Relaxed structures: PdAl

In PdAl, one Pd atom in 16 was replaced by Ni, Pt or Au. All runs used one cell of 32 atoms, in which the atoms and the lattice relaxed.

PdAl (P213), relaxed in r2SCAN+rVV10:
{"group": "P2_13", "cell": {"a": 4.852}, "sites": [["Al", "4a", 0.1554, 0.6554, 0.8446], ["Pd", "4a", 0.1478, 0.8522, 0.3522]]}

PdAl (P213), relaxed in HISS:
{"group": "P2_13", "cell": {"a": 4.854}, "sites": [["Al", "4a", 0.1564, 0.6564, 0.8436], ["Pd", "4a", 0.1463, 0.8537, 0.3537]]}

PdAl (P213), relaxed in HSE06:
{"group": "P2_13", "cell": {"a": 4.863}, "sites": [["Al", "4a", 0.1563, 0.6563, 0.8437], ["Pd", "4a", 0.1464, 0.8536, 0.3536]]}

Ni substituting for Pd in PdAl (P213), 1 in 16, relaxed in r2SCAN:
{"group": "R3", "cell": {"a": 13.734, "c": 8.376}, "sites": [["Al", "3a", 0, 0, 0.3991], ["Al", "9b", 0.0012, 0.5008, 0.4053], ["Al", "9b", 0.0493, 0.8553, 0.1969], ["Al", "9b", 0.0521, 0.3542, 0.1983], ["Al", "9b", 0.1325, 0.112, 0.8696], ["Al", "9b", 0.1462, 0.6982, 0.1983], ["Ni", "3a", 0, 0, 0.103], ["Pd", "9b", 0.0149, 0.1318, 0.632], ["Pd", "9b", 0.0152, 0.6325, 0.6324], ["Pd", "9b", 0.034, 0.2149, 0.9672], ["Pd", "9b", 0.1666, 0.8329, 0.4352], ["Pd", "9b", 0.1821, 0.4669, 0.9639]]}

Ni substituting for Pd in PdAl (P213), 1 in 16, relaxed in PBEsol:
{"group": "R3", "cell": {"a": 13.694, "c": 8.356}, "sites": [["Al", "3a", 0, 0, 0.3995], ["Al", "9b", 0.0012, 0.5008, 0.4056], ["Al", "9b", 0.0495, 0.8555, 0.1969], ["Al", "9b", 0.0522, 0.3543, 0.1982], ["Al", "9b", 0.1328, 0.1122, 0.8692], ["Al", "9b", 0.1461, 0.6982, 0.1983], ["Ni", "3a", 0, 0, 0.1031], ["Pd", "9b", 0.0148, 0.1317, 0.6319], ["Pd", "9b", 0.015, 0.6324, 0.6324], ["Pd", "9b", 0.034, 0.2149, 0.9671], ["Pd", "9b", 0.1666, 0.833, 0.4355], ["Pd", "9b", 0.1819, 0.4667, 0.9639]]}

Ni substituting for Pd in PdAl (P213), 1 in 16, relaxed in r2SCAN+rVV10:
{"group": "R3", "cell": {"a": 13.697, "c": 8.356}, "sites": [["Al", "3a", 0, 0, 0.3991], ["Al", "9b", 0.0012, 0.5008, 0.4053], ["Al", "9b", 0.0493, 0.8553, 0.1969], ["Al", "9b", 0.0521, 0.3542, 0.1983], ["Al", "9b", 0.1325, 0.112, 0.8696], ["Al", "9b", 0.1462, 0.6983, 0.1983], ["Ni", "3a", 0, 0, 0.1029], ["Pd", "9b", 0.015, 0.1318, 0.6321], ["Pd", "9b", 0.0153, 0.6326, 0.6325], ["Pd", "9b", 0.0339, 0.215, 0.9673], ["Pd", "9b", 0.1666, 0.8329, 0.435], ["Pd", "9b", 0.1822, 0.4669, 0.964]]}

Ni substituting for Pd in PdAl (P213), 1 in 16, relaxed in HISS:
{"group": "R3", "cell": {"a": 13.707, "c": 8.349}, "sites": [["Al", "3a", 0, 0, 0.3995], ["Al", "9b", 0.0013, 0.5008, 0.4063], ["Al", "9b", 0.0492, 0.8564, 0.1966], ["Al", "9b", 0.0523, 0.3547, 0.1981], ["Al", "9b", 0.1329, 0.1118, 0.8692], ["Al", "9b", 0.1455, 0.6978, 0.1982], ["Ni", "3a", 0, 0, 0.1041], ["Pd", "9b", 0.0141, 0.1315, 0.6314], ["Pd", "9b", 0.0144, 0.6321, 0.6321], ["Pd", "9b", 0.0343, 0.2144, 0.9668], ["Pd", "9b", 0.1666, 0.833, 0.4364], ["Pd", "9b", 0.1812, 0.4663, 0.9637]]}

Ni substituting for Pd in PdAl (P213), 1 in 16, relaxed in HSE06:
{"group": "R3", "cell": {"a": 13.733, "c": 8.372}, "sites": [["Al", "3a", 0, 0, 0.3998], ["Al", "9b", 0.0012, 0.5008, 0.4062], ["Al", "9b", 0.0494, 0.8561, 0.1967], ["Al", "9b", 0.0523, 0.3546, 0.1981], ["Al", "9b", 0.133, 0.112, 0.8689], ["Al", "9b", 0.1456, 0.6979, 0.1982], ["Ni", "3a", 0, 0, 0.1039], ["Pd", "9b", 0.0141, 0.1315, 0.6315], ["Pd", "9b", 0.0144, 0.6321, 0.6322], ["Pd", "9b", 0.0343, 0.2144, 0.9668], ["Pd", "9b", 0.1667, 0.833, 0.4364], ["Pd", "9b", 0.1814, 0.4664, 0.9637]]}

Pt substituting for Pd in PdAl (P213), 1 in 16, relaxed in r2SCAN:
{"group": "R3", "cell": {"a": 13.771, "c": 8.415}, "sites": [["Al", "3a", 0, 0, 0.4063], ["Al", "9b", 0.0008, 0.5007, 0.4051], ["Al", "9b", 0.0516, 0.8537, 0.1972], ["Al", "9b", 0.0522, 0.3542, 0.1986], ["Al", "9b", 0.1348, 0.1146, 0.8662], ["Al", "9b", 0.1463, 0.6981, 0.1982], ["Pd", "9b", 0.0001, 0.5003, 0.102], ["Pd", "9b", 0.015, 0.1322, 0.6329], ["Pd", "9b", 0.0151, 0.6324, 0.6322], ["Pd", "9b", 0.0337, 0.2169, 0.9653], ["Pd", "9b", 0.1811, 0.4652, 0.9661], ["Pt", "3a", 0, 0, 0.1024]]}

Pt substituting for Pd in PdAl (P213), 1 in 16, relaxed in PBEsol:
{"group": "R3", "cell": {"a": 13.729, "c": 8.394}, "sites": [["Al", "3a", 0, 0, 0.4067], ["Al", "9b", 0.0006, 0.5005, 0.4053], ["Al", "9b", 0.0518, 0.8537, 0.1973], ["Al", "9b", 0.0522, 0.3542, 0.1985], ["Al", "9b", 0.135, 0.1146, 0.8659], ["Al", "9b", 0.1462, 0.6981, 0.1981], ["Pd", "9b", 0, 0.5003, 0.1023], ["Pd", "9b", 0.0148, 0.1322, 0.6328], ["Pd", "9b", 0.0149, 0.6323, 0.6321], ["Pd", "9b", 0.0339, 0.2167, 0.9652], ["Pd", "9b", 0.181, 0.4652, 0.966], ["Pt", "3a", 0, 0, 0.1027]]}

Pt substituting for Pd in PdAl (P213), 1 in 16, relaxed in r2SCAN+rVV10:
{"group": "R3", "cell": {"a": 13.734, "c": 8.393}, "sites": [["Al", "3a", 0, 0, 0.4063], ["Al", "9b", 0.0008, 0.5006, 0.4051], ["Al", "9b", 0.0517, 0.8536, 0.1973], ["Al", "9b", 0.0522, 0.3541, 0.1986], ["Al", "9b", 0.1348, 0.1146, 0.8661], ["Al", "9b", 0.1463, 0.6982, 0.1982], ["Pd", "9b", 0.0001, 0.5003, 0.1019], ["Pd", "9b", 0.0151, 0.1323, 0.6329], ["Pd", "9b", 0.0152, 0.6324, 0.6323], ["Pd", "9b", 0.0337, 0.2169, 0.9653], ["Pd", "9b", 0.1812, 0.4653, 0.9662], ["Pt", "3a", 0, 0, 0.1023]]}

Pt substituting for Pd in PdAl (P213), 1 in 16, relaxed in HISS:
{"group": "R3", "cell": {"a": 13.737, "c": 8.393}, "sites": [["Al", "3a", 0, 0, 0.4072], ["Al", "9b", 0.0009, 0.5008, 0.4059], ["Al", "9b", 0.0519, 0.8542, 0.1969], ["Al", "9b", 0.0526, 0.3549, 0.1983], ["Al", "9b", 0.1349, 0.114, 0.8663], ["Al", "9b", 0.1456, 0.6979, 0.198], ["Pd", "9b", 0.0141, 0.1317, 0.6323], ["Pd", "9b", 0.0142, 0.6319, 0.6317], ["Pd", "9b", 0.0342, 0.2163, 0.9648], ["Pd", "9b", 0.1664, 0.8331, 0.4367], ["Pd", "9b", 0.1802, 0.4649, 0.9654], ["Pt", "3a", 0, 0, 0.104]]}

Pt substituting for Pd in PdAl (P213), 1 in 16, relaxed in HSE06:
{"group": "R3", "cell": {"a": 13.765, "c": 8.412}, "sites": [["Al", "3a", 0, 0, 0.4072], ["Al", "9b", 0.0008, 0.5007, 0.4059], ["Al", "9b", 0.0519, 0.8541, 0.197], ["Al", "9b", 0.0525, 0.3548, 0.1983], ["Al", "9b", 0.135, 0.1141, 0.8662], ["Al", "9b", 0.1457, 0.6979, 0.198], ["Pd", "9b", 0, 0.5003, 0.1032], ["Pd", "9b", 0.0142, 0.1318, 0.6324], ["Pd", "9b", 0.0143, 0.632, 0.6318], ["Pd", "9b", 0.0342, 0.2164, 0.9649], ["Pd", "9b", 0.1803, 0.4649, 0.9655], ["Pt", "3a", 0, 0, 0.1038]]}

Au substituting for Pd in PdAl (P213), 1 in 16, relaxed in r2SCAN:
{"group": "R3", "cell": {"a": 13.784, "c": 8.447}, "sites": [["Al", "3a", 0, 0, 0.4106], ["Al", "9b", 0.0514, 0.3533, 0.1981], ["Al", "9b", 0.0539, 0.8515, 0.2], ["Al", "9b", 0.1375, 0.1174, 0.8598], ["Al", "9b", 0.1463, 0.6976, 0.1976], ["Al", "9b", 0.1666, 0.3334, 0.7394], ["Au", "3a", 0, 0, 0.1008], ["Pd", "9b", 0.0002, 0.4995, 0.1027], ["Pd", "9b", 0.015, 0.1331, 0.6329], ["Pd", "9b", 0.0157, 0.6329, 0.6333], ["Pd", "9b", 0.0339, 0.2154, 0.9658], ["Pd", "9b", 0.182, 0.4661, 0.9666]]}

Au substituting for Pd in PdAl (P213), 1 in 16, relaxed in PBEsol:
{"group": "R3", "cell": {"a": 13.744, "c": 8.423}, "sites": [["Al", "3a", 0, 0, 0.4109], ["Al", "9b", 0.0514, 0.3534, 0.198], ["Al", "9b", 0.0539, 0.8516, 0.1999], ["Al", "9b", 0.1375, 0.1173, 0.8597], ["Al", "9b", 0.1462, 0.6975, 0.1976], ["Al", "9b", 0.1667, 0.3336, 0.7395], ["Au", "3a", 0, 0, 0.1012], ["Pd", "9b", 0.0002, 0.4996, 0.103], ["Pd", "9b", 0.0149, 0.1332, 0.6328], ["Pd", "9b", 0.0156, 0.6328, 0.6332], ["Pd", "9b", 0.034, 0.2153, 0.9657], ["Pd", "9b", 0.1819, 0.4661, 0.9665]]}

Au substituting for Pd in PdAl (P213), 1 in 16, relaxed in r2SCAN+rVV10:
{"group": "R3", "cell": {"a": 13.747, "c": 8.425}, "sites": [["Al", "3a", 0, 0, 0.4105], ["Al", "9b", 0.0514, 0.3533, 0.1981], ["Al", "9b", 0.0539, 0.8515, 0.2], ["Al", "9b", 0.1374, 0.1174, 0.8598], ["Al", "9b", 0.1464, 0.6976, 0.1977], ["Al", "9b", 0.1666, 0.3334, 0.7393], ["Au", "3a", 0, 0, 0.1007], ["Pd", "9b", 0.0002, 0.4996, 0.1026], ["Pd", "9b", 0.0151, 0.1332, 0.6329], ["Pd", "9b", 0.0158, 0.633, 0.6333], ["Pd", "9b", 0.0339, 0.2154, 0.9658], ["Pd", "9b", 0.1821, 0.4661, 0.9666]]}

Au substituting for Pd in PdAl (P213), 1 in 16, relaxed in HISS:
{"group": "R3", "cell": {"a": 13.751, "c": 8.43}, "sites": [["Al", "3a", 0, 0, 0.4123], ["Al", "9b", 0.0517, 0.3541, 0.1978], ["Al", "9b", 0.0545, 0.8518, 0.1996], ["Al", "9b", 0.1377, 0.117, 0.8595], ["Al", "9b", 0.1457, 0.6972, 0.1971], ["Al", "9b", 0.1667, 0.3334, 0.7403], ["Au", "3a", 0, 0, 0.1034], ["Pd", "9b", 0.0001, 0.4995, 0.1041], ["Pd", "9b", 0.0141, 0.1327, 0.6324], ["Pd", "9b", 0.0147, 0.6325, 0.6327], ["Pd", "9b", 0.0344, 0.2147, 0.9654], ["Pd", "9b", 0.181, 0.4657, 0.9658]]}

Au substituting for Pd in PdAl (P213), 1 in 16, relaxed in HSE06:
{"group": "R3", "cell": {"a": 13.78, "c": 8.448}, "sites": [["Al", "3a", 0, 0, 0.4121], ["Al", "9b", 0.0516, 0.354, 0.1978], ["Al", "9b", 0.0544, 0.8517, 0.1997], ["Al", "9b", 0.1377, 0.1171, 0.8594], ["Al", "9b", 0.1458, 0.6973, 0.1972], ["Al", "9b", 0.1667, 0.3335, 0.7402], ["Au", "3a", 0, 0, 0.103], ["Pd", "9b", 0.0001, 0.4995, 0.1039], ["Pd", "9b", 0.0142, 0.1328, 0.6325], ["Pd", "9b", 0.0149, 0.6325, 0.6328], ["Pd", "9b", 0.0344, 0.2148, 0.9654], ["Pd", "9b", 0.1812, 0.4657, 0.966]]}
